Relaxed structures: Zr6FeCd5

In Zr6FeCd5, every Cd atom was replaced by Mg, Cu, In or Hg. Each began in the structure of Zr6FeCd5, and the atoms and the lattice relaxed within its symmetry.

Zr6FeMg5 (Immm), relaxed in r2SCAN:
{"group": "Immm", "cell": {"a": 4.919, "b": 7.015, "c": 14.539}, "sites": [["Fe", "2b", 0, 0.5, 0.5], ["Mg", "2c", 0, 0, 0.5], ["Mg", "4i", 0, 0, 0.1868], ["Mg", "4j", 0, 0.5, 0.1682], ["Zr", "4g", 0, 0.227, 0], ["Zr", "8l", 0, 0.2755, 0.3526]]}

Zr6FeCu5 (Immm), relaxed in r2SCAN:
{"group": "Immm", "cell": {"a": 4.575, "b": 6.522, "c": 13.649}, "sites": [["Cu", "2c", 0, 0, 0.5], ["Cu", "4i", 0, 0, 0.1757], ["Cu", "4j", 0, 0.5, 0.1673], ["Fe", "2b", 0, 0.5, 0.5], ["Zr", "4g", 0, 0.2414, 0], ["Zr", "8l", 0, 0.256, 0.3386]]}

Zr6FeIn5 (Immm), spin-polarized, relaxed in r2SCAN:
{"group": "Immm", "cell": {"a": 4.422, "b": 8.574, "c": 13.44}, "sites": [["Fe", "2b", 0, 0.5, 0.5], ["In", "2c", 0, 0, 0.5], ["In", "4i", 0, 0, 0.1678], ["In", "4j", 0, 0.5, 0.161], ["Zr", "4g", 0, 0.2284, 0], ["Zr", "8l", 0, 0.26, 0.3352]]}

Zr6FeHg5 (Immm), unstable to distortion according to a learned potential, relaxed in r2SCAN:
{"group": "Immm", "cell": {"a": 4.872, "b": 7.063, "c": 14.351}, "sites": [["Fe", "2b", 0, 0.5, 0.5], ["Hg", "2c", 0, 0, 0.5], ["Hg", "4i", 0, 0, 0.1912], ["Hg", "4j", 0, 0.5, 0.163], ["Zr", "4g", 0, 0.2231, 0], ["Zr", "8l", 0, 0.2769, 0.3505]]}

Zr6FeCu5 (Immm), held on the lattice of Zr6FeCd5, spin-polarized, relaxed in PBEsol:
{"group": "Immm", "cell": {"a": 4.815, "b": 7.043, "c": 14.173}, "sites": [["Cu", "2c", 0, 0, 0.5], ["Cu", "4i", 0, 0, 0.1818], ["Cu", "4j", 0, 0.5, 0.1707], ["Fe", "2b", 0, 0.5, 0.5], ["Zr", "4g", 0, 0.2359, 0], ["Zr", "8l", 0, 0.2611, 0.3411]]}

Zr6FeCu5 (Immm), held on the lattice of Zr6FeCd5, spin-polarized, relaxed in r2SCAN (doubtful):
{"group": "Immm", "cell": {"a": 4.864, "b": 7.073, "c": 14.393}, "sites": [["Cu", "2c", 0, 0, 0.5], ["Cu", "4i", 0, 0, 0.173], ["Cu", "4j", 0, 0.5, 0.1689], ["Fe", "2b", 0, 0.5, 0.5], ["Zr", "4g", 0, 0.2446, 0], ["Zr", "8l", 0, 0.2555, 0.337]]}
